Relaxed structures: LaFeO3

Hydrostatic pressure was applied to LaFeO3. The atoms and the lattice relaxed at each pressure.

LaFeO3 (Pm-3m), at 2.5 GPa, spin-polarized, relaxed in PBE (GPAW) (doubtful: the k-mesh, or the interpolation on it, may be too coarse):
{"group": "Pm-3m", "cell": {"a": 3.861}, "sites": [["Fe", "1a", 0, 0, 0], ["La", "1b", 0.5, 0.5, 0.5], ["O", "3d", 0, 0, 0.5]]}

LaFeO3 (Pm-3m), at 5 GPa, spin-polarized, relaxed in PBE (GPAW) (doubtful):
{"group": "Pm-3m", "cell": {"a": 3.836}, "sites": [["Fe", "1a", 0, 0, 0], ["La", "1b", 0.5, 0.5, 0.5], ["O", "3d", 0, 0, 0.5]]}

LaFeO3 (Pm-3m), at 7.5 GPa, spin-polarized, relaxed in PBE (GPAW) (doubtful: the k-mesh, or the interpolation on it, may be too coarse):
{"group": "Pm-3m", "cell": {"a": 3.82}, "sites": [["Fe", "1a", 0, 0, 0], ["La", "1b", 0.5, 0.5, 0.5], ["O", "3d", 0, 0, 0.5]]}
